Cubic Mo3Mn3C from first principles

The starting structure is Materials Project mp-15812.

VASP relaxed the atoms and the lattice in PBE, with PBE PAW potentials (C, Mn_pv, Mo_pv), a 520 eV cutoff, Gaussian smearing of 0.1 eV and 4×4×4 k-points along the computed cell's own vectors. The spins are collinear and spin–orbit coupling is left out, so no moment has an orbital part. An atom's moment is the part within a sphere round it, so the atoms' moments needn't add up to the cell's. In a test, such moments on V to Ni lay typically 0.2 to 0.4 μB from measured ordered moments. In a test, a search of spin orders like the one below ended with antiparallel spins for three in four known antiferromagnets, and with parallel ones for seven in eight ferromagnets.

Computing times, on virtual CPUs of a shared Intel Xeon server
Method | k-points | Work | Runs | Total CPU time
PBE (VASP) | 4×4×4 | 1 cell of 28 atoms, relaxed | 4 | 4.1 h
A total includes any relaxation, mostly from another method's geometry, and further runs for band edges, spin states, other properties or references, whose cells and meshes can differ.

The PBE formation energy is against the pure elements, each relaxed by the same method, and has no fitted corrections. In a test on known compounds, such values lay typically 0.05 eV per atom from measured enthalpies, and over 0.18 in one case of ten. It doesn't show whether the crystal is stable against other compounds.

Net spin moment of the 28-atom cell: PBE gives 4.81 μB
Formation energy: PBE gives −0.090 eV/atom
Volume: PBE gives 12.20 Å³ per atom

In PBE the state given has parallel spins, and no gap or one of under 0.1 eV. Its spins started with sizes of 4 μB on Mn. The crystal was first relaxed from a start with parallel spins, and two other patterns of signs were then tried at that geometry. The first state is the one given. The nearest other had antiparallel spins that cancel, and lay 4 meV per atom of Mn above it. So small a difference leaves the true order open. The relaxation kept the symmetry of the atoms and their starting spins. Any distortions of under 0.02 Å were then averaged out.

The crystal is cubic (Fd-3m). Its 28-atom cell in POSCAR format:
Mo3Mn3C
1.0
0 5.5479 5.5479
5.5479 0 5.5479
5.5479 5.5479 0
C Mn Mo
4 12 12
Direct
0.125 0.125 0.625
0.625 0.125 0.125
0.125 0.625 0.125
0.125 0.125 0.125
0.625 0.625 0.125
0.735 0.4217 0.4217
0.4217 0.735 0.4217
0.8283 0.8283 0.8283
0.8283 0.515 0.8283
0.8283 0.8283 0.515
0.515 0.8283 0.8283
0.4217 0.4217 0.4217
0.625 0.125 0.625
0.125 0.625 0.625
0.625 0.625 0.625
0.4217 0.4217 0.735
0.0528 0.0528 0.4472
0.4472 0.4472 0.0528
0.1972 0.1972 0.8028
0.8028 0.1972 0.1972
0.1972 0.8028 0.8028
0.8028 0.8028 0.1972
0.0528 0.4472 0.0528
0.8028 0.1972 0.8028
0.4472 0.0528 0.4472
0.4472 0.0528 0.0528
0.1972 0.8028 0.1972
0.0528 0.4472 0.4472

Spin moments in μB, in the same order of atoms:
PBE: 0.00 0.00 0.00 0.00 0.02 0.73 0.73 0.73 0.73 0.73 0.73 0.73 0.02 0.02 0.02 0.73 −0.10 −0.10 −0.10 −0.10 −0.10 −0.10 −0.10 −0.10 −0.10 −0.10 −0.10 −0.10